Cubic PbIn2O4 from first principles

This crystal was built from CaIn2O4 (Fd-3m) by replacing Ca by Pb.

Method
VASP relaxed the cell in HSE06, with PBE PAW potentials (O, In_d, Pb_d), a 520 eV cutoff, Gaussian smearing of 0.02 eV, 25% exact exchange screened at 0.2 1/Å, and energies, forces and stresses corrected to twice the k-points along each axis by r2SCAN's change. A copy was also relaxed with r2SCAN (VASP) and the machine-learned potential MACE-MPA-0.

Computing times, on virtual CPUs of a shared AMD EPYC server
Method | k-points | One run
HSE06 (VASP) | 2×2×2 | 6 min on 8 CPUs
r2SCAN (VASP) | 5×5×5 | 4.1 min on 2 CPUs
r2SCAN+D3(BJ) (VASP) | 5×5×5 | 11 min on 1 CPU
HSEsol (VASP) | 3×3×3 | 6.5 min on 16 CPUs
MACE-MPA-0 | n/a | under 1 s on 1 CPU
One run is the wall time to compute the 14-atom cell from scratch, at fixed geometry with those k-points, plus any analysis of its bands, orbitals and charges, which differs between methods. Semilocal runs correct the energies, forces and stresses of HSE06 (VASP) for a coarse k-mesh, and a single run's time leaves them out.

Spin-orbit coupling is left out of the properties listed below, though the crystal holds Pb. The HSE06 k-mesh is coarse, which can put its gap about 0.1 eV off.

Structure
The crystal is cubic (Fd-3m). Its primitive cell in POSCAR format:
PbIn2O4
1.0
0 4.743 4.743
4.743 0 4.743
4.743 4.743 0
O Pb In
8 2 4
Direct
0.8937 0.8937 0.8937
0.3563 0.3563 0.3563
0.931 0.3563 0.3563
0.319 0.8937 0.8937
0.8937 0.8937 0.319
0.3563 0.3563 0.931
0.3563 0.931 0.3563
0.8937 0.319 0.8937
0.75 0.75 0.75
0.5 0.5 0.5
0.125 0.125 0.125
0.625 0.125 0.125
0.125 0.125 0.625
0.125 0.625 0.125

Stability
At 0 K, PBEsol in the program VASP finds no imaginary vibration at the zone centre.

Properties
Property | Method and value
Band gap (eV) | HSE06 gives 3.14, r2SCAN gives 2.47
Formation energy (eV/atom) | HSE06 gives −1.455, r2SCAN gives −1.654, MACE-MPA-0 gives −1.565
Volume per atom (Å³) | HSE06 gives 15.24, r2SCAN gives 15.33, MACE-MPA-0 gives 16.03
Bulk modulus (GPa) | HSE06 gives 132, r2SCAN gives 132, MACE-MPA-0 gives 105

In HSE06 the gap is indirect.